Relaxed structures: Mg3Cd2ZnSe6

One point defect at a time was put into Mg3Cd2ZnSe6: Mg vacancy (site 1 of 3); Cd vacancy (site 1 of 2); Cd vacancy (site 2 of 2). The perfect cell has 48 atoms. Its lattice was held, and the atoms relaxed.

A neutral Mg vacancy (site 1 of 3) in Mg3Cd2ZnSe6 (P3m1), 48-atom cell, spin-polarized, relaxed in r2SCAN:
{"group": "P3m1", "cell": {"a": 8.438, "c": 20.674}, "sites": [["Cd", "1a", 0, 0, 0.1684], ["Cd", "1b", "1/3", "2/3", 0.9936], ["Cd", "3d", 0, 0.5, 0.168], ["Cd", "3d", 0.3318, 0.1659, 0.9896], ["Mg", "1a", 0, 0, 0.5066], ["Mg", "1b", "1/3", "2/3", 0.3418], ["Mg", "3d", 0.0018, 0.5009, 0.8251], ["Mg", "3d", 0.3336, 0.1668, 0.3415], ["Mg", "3d", 0.5001, 0.0001, 0.5073], ["Se", "1a", 0, 0, 0.0405], ["Se", "1a", 0, 0, 0.3817], ["Se", "1a", 0, 0, 0.7004], ["Se", "1b", "1/3", "2/3", 0.2166], ["Se", "1b", "1/3", "2/3", 0.5456], ["Se", "1b", "1/3", "2/3", 0.8657], ["Se", "3d", 0.0006, 0.5003, 0.6997], ["Se", "3d", 0.3323, 0.1661, 0.5468], ["Se", "3d", 0.3335, 0.1668, 0.2166], ["Se", "3d", 0.3351, 0.1676, 0.8635], ["Se", "3d", 0.5002, 0.0003, 0.3823], ["Se", "3d", 0.501, 0.002, 0.0402], ["Zn", "1b", "1/3", "2/3", 0.6646], ["Zn", "3d", 0.333, 0.1665, 0.6667]]}

A neutral Mg vacancy (site 1 of 3) in Mg3Cd2ZnSe6 (P3m1), 48-atom cell, spin-polarized, relaxed in PBEsol:
{"group": "P3m1", "cell": {"a": 8.4, "c": 20.56}, "sites": [["Cd", "1a", 0, 0, 0.1675], ["Cd", "1b", "1/3", "2/3", 0.9929], ["Cd", "3d", 0.3304, 0.1652, 0.9871], ["Cd", "3d", 0.5001, 0.0002, 0.1662], ["Mg", "1a", 0, 0, 0.5076], ["Mg", "1b", "1/3", "2/3", 0.3409], ["Mg", "3d", 0.0002, 0.5001, 0.5084], ["Mg", "3d", 0.3338, 0.1669, 0.3409], ["Mg", "3d", 0.502, 0.0041, 0.8282], ["Se", "1a", 0, 0, 0.04], ["Se", "1a", 0, 0, 0.3817], ["Se", "1a", 0, 0, 0.7017], ["Se", "1b", "1/3", "2/3", 0.2145], ["Se", "1b", "1/3", "2/3", 0.5476], ["Se", "1b", "1/3", "2/3", 0.8659], ["Se", "3d", 0.3175, 0.1588, 0.862], ["Se", "3d", 0.3322, 0.1661, 0.5483], ["Se", "3d", 0.334, 0.167, 0.2148], ["Se", "3d", 0.5, 0, 0.7011], ["Se", "3d", 0.5001, 0.0001, 0.3824], ["Se", "3d", 0.5017, 0.0034, 0.0386], ["Zn", "1b", "1/3", "2/3", 0.6673], ["Zn", "3d", 0.3324, 0.1662, 0.6686]]}

A neutral Cd vacancy (site 1 of 2) in Mg3Cd2ZnSe6 (P3m1), 48-atom cell, relaxed in r2SCAN:
{"group": "P3m1", "cell": {"a": 8.438, "c": 20.674}, "sites": [["Cd", "1c", "2/3", "1/3", 0.9966], ["Cd", "3d", 0.1756, 0.3511, 0.9947], ["Cd", "3d", 0.3243, 0.1621, 0.1709], ["Mg", "1b", "1/3", "2/3", 0.5056], ["Mg", "1b", "1/3", "2/3", 0.8248], ["Mg", "1c", "2/3", "1/3", 0.34], ["Mg", "3d", 0.1675, 0.335, 0.3377], ["Mg", "3d", 0.3331, 0.1666, 0.5047], ["Mg", "3d", 0.3339, 0.1669, 0.8263], ["Se", "1b", "1/3", "2/3", 0.0538], ["Se", "1b", "1/3", "2/3", 0.381], ["Se", "1b", "1/3", "2/3", 0.6996], ["Se", "1c", "2/3", "1/3", 0.2143], ["Se", "1c", "2/3", "1/3", 0.5449], ["Se", "1c", "2/3", "1/3", 0.8675], ["Se", "3d", 0.1664, 0.3327, 0.5452], ["Se", "3d", 0.1671, 0.3342, 0.8662], ["Se", "3d", 0.1768, 0.3537, 0.2125], ["Se", "3d", 0.3291, 0.1645, 0.0414], ["Se", "3d", 0.3324, 0.1662, 0.3795], ["Se", "3d", 0.3336, 0.1668, 0.7006], ["Zn", "1c", "2/3", "1/3", 0.6642], ["Zn", "3d", 0.1663, 0.3327, 0.6643]]}

A neutral Cd vacancy (site 1 of 2) in Mg3Cd2ZnSe6 (P3m1), 48-atom cell, relaxed in PBEsol:
{"group": "P3m1", "cell": {"a": 8.4, "c": 20.56}, "sites": [["Cd", "1c", "2/3", "1/3", 0.9982], ["Cd", "3d", 0.1762, 0.3524, 0.9961], ["Cd", "3d", 0.3221, 0.161, 0.1711], ["Mg", "1b", "1/3", "2/3", 0.5054], ["Mg", "1b", "1/3", "2/3", 0.8255], ["Mg", "1c", "2/3", "1/3", 0.3387], ["Mg", "3d", 0.1678, 0.3356, 0.3354], ["Mg", "3d", 0.333, 0.1665, 0.5041], ["Mg", "3d", 0.3341, 0.167, 0.8273], ["Se", "1b", "1/3", "2/3", 0.0561], ["Se", "1b", "1/3", "2/3", 0.3803], ["Se", "1b", "1/3", "2/3", 0.6995], ["Se", "1c", "2/3", "1/3", 0.2124], ["Se", "1c", "2/3", "1/3", 0.5453], ["Se", "1c", "2/3", "1/3", 0.8692], ["Se", "3d", 0.1663, 0.3326, 0.5457], ["Se", "3d", 0.1673, 0.3346, 0.8679], ["Se", "3d", 0.1798, 0.3595, 0.2097], ["Se", "3d", 0.3287, 0.1643, 0.0417], ["Se", "3d", 0.3316, 0.1658, 0.3784], ["Se", "3d", 0.3336, 0.1668, 0.7008], ["Zn", "1c", "2/3", "1/3", 0.6647], ["Zn", "3d", 0.1662, 0.3325, 0.6649]]}

A neutral Cd vacancy (site 2 of 2) in Mg3Cd2ZnSe6 (P3m1), 48-atom cell, spin-polarized, relaxed in r2SCAN:
{"group": "P3m1", "cell": {"a": 8.438, "c": 20.674}, "sites": [["Cd", "1c", "2/3", "1/3", 0.1681], ["Cd", "3d", 0.0091, 0.5046, 0.9965], ["Cd", "3d", 0.1653, 0.3306, 0.1627], ["Mg", "1a", 0, 0, 0.3412], ["Mg", "1c", "2/3", "1/3", 0.5061], ["Mg", "1c", "2/3", "1/3", 0.8281], ["Mg", "3d", 0.0007, 0.5003, 0.3398], ["Mg", "3d", 0.1663, 0.3325, 0.828], ["Mg", "3d", 0.1667, 0.3335, 0.5066], ["Se", "1a", 0, 0, 0.2161], ["Se", "1a", 0, 0, 0.5462], ["Se", "1a", 0, 0, 0.8648], ["Se", "1c", "2/3", "1/3", 0.0404], ["Se", "1c", "2/3", "1/3", 0.3805], ["Se", "1c", "2/3", "1/3", 0.7018], ["Se", "3d", 0.0005, 0.5002, 0.8673], ["Se", "3d", 0.0034, 0.5017, 0.2142], ["Se", "3d", 0.1543, 0.3086, 0.0365], ["Se", "3d", 0.1666, 0.3332, 0.7013], ["Se", "3d", 0.1669, 0.3339, 0.3813], ["Se", "3d", 0.5001, 0.0003, 0.5464], ["Zn", "1a", 0, 0, 0.6659], ["Zn", "3d", 0.5002, 0.0004, 0.666]]}

A neutral Cd vacancy (site 2 of 2) in Mg3Cd2ZnSe6 (P3m1), 48-atom cell, spin-polarized, relaxed in PBEsol (doubtful):
{"group": "P3m1", "cell": {"a": 8.4, "c": 20.56}, "sites": [["Cd", "1c", "2/3", "1/3", 0.1669], ["Cd", "3d", 0.0104, 0.5052, 0.9956], ["Cd", "3d", 0.1653, 0.3305, 0.1616], ["Mg", "1a", 0, 0, 0.3407], ["Mg", "1c", "2/3", "1/3", 0.5064], ["Mg", "1c", "2/3", "1/3", 0.8293], ["Mg", "3d", 0.0005, 0.5002, 0.3389], ["Mg", "3d", 0.1609, 0.3217, 0.8286], ["Mg", "3d", 0.1669, 0.3338, 0.507], ["Se", "1a", 0, 0, 0.2146], ["Se", "1a", 0, 0, 0.5465], ["Se", "1a", 0, 0, 0.8755], ["Se", "1c", "2/3", "1/3", 0.0394], ["Se", "1c", "2/3", "1/3", 0.38], ["Se", "1c", "2/3", "1/3", 0.7021], ["Se", "3d", 0.0025, 0.5013, 0.8676], ["Se", "3d", 0.0033, 0.5017, 0.2124], ["Se", "3d", 0.1531, 0.3063, 0.0359], ["Se", "3d", 0.1664, 0.3328, 0.7013], ["Se", "3d", 0.1671, 0.3342, 0.3808], ["Se", "3d", 0.5002, 0.0004, 0.5471], ["Zn", "1a", 0, 0, 0.6664], ["Zn", "3d", 0.5001, 0.0001, 0.667]]}
